Relaxed structures: MgCd2S3

One point defect at a time was put into MgCd2S3: S vacancy (next to 4 Cd); Cd vacancy (site 1 of 2). The perfect cell has 24 atoms. Its lattice was held, and the atoms relaxed.

MgCd2S3 (P3m1), relaxed in r2SCAN (VASP):
{"group": "P3m1", "cell": {"a": 4.107, "c": 10.056}, "sites": [["Cd", "1b", "1/3", "2/3", 0.3301], ["Cd", "1c", "2/3", "1/3", 0.6724], ["Mg", "1a", 0, 0, 0.9979], ["S", "1a", 0, 0, 0.2407], ["S", "1b", "1/3", "2/3", 0.5829], ["S", "1c", "2/3", "1/3", 0.926]]}

MgCd2S3 (P3m1), relaxed in WC (SIESTA):
{"group": "P3m1", "cell": {"a": 4.086, "c": 9.966}, "sites": [["Cd", "1b", "1/3", "2/3", 0.6695], ["Cd", "1c", "2/3", "1/3", 0.3314], ["Mg", "1a", 0, 0, 0.9982], ["S", "1a", 0, 0, 0.2447], ["S", "1b", "1/3", "2/3", 0.9227], ["S", "1c", "2/3", "1/3", 0.5834]]}

A neutral S vacancy (next to 4 Cd) in MgCd2S3 (P3m1), 24-atom cell, relaxed in r2SCAN (VASP):
{"group": "P3m1", "cell": {"a": 8.213, "c": 10.056}, "sites": [["Cd", "1a", 0, 0, 0.6053], ["Cd", "1b", "1/3", "2/3", 0.3226], ["Cd", "3d", 0.0019, 0.501, 0.6751], ["Cd", "3d", 0.3027, 0.1514, 0.3437], ["Mg", "1c", "2/3", "1/3", 0.0174], ["Mg", "3d", 0.1635, 0.3271, 0.9955], ["S", "1b", "1/3", "2/3", 0.0649], ["S", "1c", "2/3", "1/3", 0.7708], ["S", "3d", 0.1574, 0.3148, 0.7487], ["S", "3d", 0.3265, 0.1633, 0.0861], ["S", "3d", 0.5004, 0.0008, 0.4184]]}

A neutral S vacancy (next to 4 Cd) in MgCd2S3 (P3m1), 24-atom cell, relaxed in PBEsol (VASP):
{"group": "P3m1", "cell": {"a": 8.171, "c": 9.973}, "sites": [["Cd", "1a", 0, 0, 0.6013], ["Cd", "1b", "1/3", "2/3", 0.3235], ["Cd", "3d", 0.0025, 0.5012, 0.6753], ["Cd", "3d", 0.3038, 0.1519, 0.3451], ["Mg", "1c", "2/3", "1/3", 0.0183], ["Mg", "3d", 0.1634, 0.3269, 0.9953], ["S", "1b", "1/3", "2/3", 0.0658], ["S", "1c", "2/3", "1/3", 0.7693], ["S", "3d", 0.1567, 0.3134, 0.7461], ["S", "3d", 0.3262, 0.1631, 0.0879], ["S", "3d", 0.5002, 0.0004, 0.4187]]}

A neutral S vacancy (next to 4 Cd) in MgCd2S3 (P3m1), 24-atom cell, relaxed in WC (SIESTA):
{"group": "P3m1", "cell": {"a": 8.172, "c": 9.966}, "sites": [["Cd", "1a", 0, 0, 0.5955], ["Cd", "1b", "1/3", "2/3", 0.3251], ["Cd", "3d", 0.0018, 0.5009, 0.6739], ["Cd", "3d", 0.2993, 0.1497, 0.3489], ["Mg", "1c", "2/3", "1/3", 0.0226], ["Mg", "3d", 0.1631, 0.3261, 0.9935], ["S", "1b", "1/3", "2/3", 0.0662], ["S", "1c", "2/3", "1/3", 0.7701], ["S", "3d", 0.1556, 0.3112, 0.7416], ["S", "3d", 0.324, 0.162, 0.092], ["S", "3d", 0.5004, 0.0008, 0.418]]}

A neutral Cd vacancy (site 1 of 2) in MgCd2S3 (P3m1), 24-atom cell, spin-polarized, relaxed in r2SCAN (VASP):
{"group": "P3m1", "cell": {"a": 8.213, "c": 10.056}, "sites": [["Cd", "1b", "1/3", "2/3", 0.3338], ["Cd", "3d", 0.3152, 0.1576, 0.3294], ["Cd", "3d", 0.5045, 0.009, 0.6591], ["Mg", "1c", "2/3", "1/3", 0.0065], ["Mg", "3d", 0.168, 0.336, 0.0046], ["S", "1a", 0, 0, 0.4389], ["S", "1b", "1/3", "2/3", 0.0799], ["S", "1c", "2/3", "1/3", 0.7613], ["S", "3d", 0.1791, 0.3581, 0.7597], ["S", "3d", 0.3313, 0.1656, 0.0734], ["S", "3d", 0.5026, 0.0051, 0.4104]]}

A neutral Cd vacancy (site 1 of 2) in MgCd2S3 (P3m1), 24-atom cell, spin-polarized, relaxed in PBEsol (VASP) (doubtful):
{"group": "P3m1", "cell": {"a": 8.171, "c": 9.973}, "sites": [["Cd", "1b", "1/3", "2/3", 0.3278], ["Cd", "3d", 0.0075, 0.5038, 0.6728], ["Cd", "3d", 0.3224, 0.1612, 0.332], ["Mg", "1c", "2/3", "1/3", 0.0039], ["Mg", "3d", 0.1662, 0.3323, 0.9963], ["S", "1a", 0, 0, 0.433], ["S", "1b", "1/3", "2/3", 0.0734], ["S", "1c", "2/3", "1/3", 0.756], ["S", "3d", 0.1605, 0.3209, 0.7504], ["S", "3d", 0.332, 0.166, 0.0767], ["S", "3d", 0.5007, 0.0013, 0.4172]]}

A neutral Cd vacancy (site 1 of 2) in MgCd2S3 (P3m1), 24-atom cell, spin-polarized, relaxed in WC (SIESTA) (doubtful):
{"group": "P3m1", "cell": {"a": 8.172, "c": 9.966}, "sites": [["Cd", "1c", "2/3", "1/3", 0.3277], ["Cd", "3d", 0.1733, 0.3466, 0.3353], ["Cd", "3d", 0.3414, 0.1707, 0.6718], ["Mg", "1a", 0, 0, 0.0058], ["Mg", "3d", 0.0015, 0.5008, 0.9935], ["S", "1a", 0, 0, 0.7553], ["S", "1b", "1/3", "2/3", 0.4417], ["S", "1c", "2/3", "1/3", 0.0728], ["S", "3d", 0.0176, 0.5088, 0.7452], ["S", "3d", 0.1681, 0.3362, 0.08], ["S", "3d", 0.3325, 0.1663, 0.4165]]}
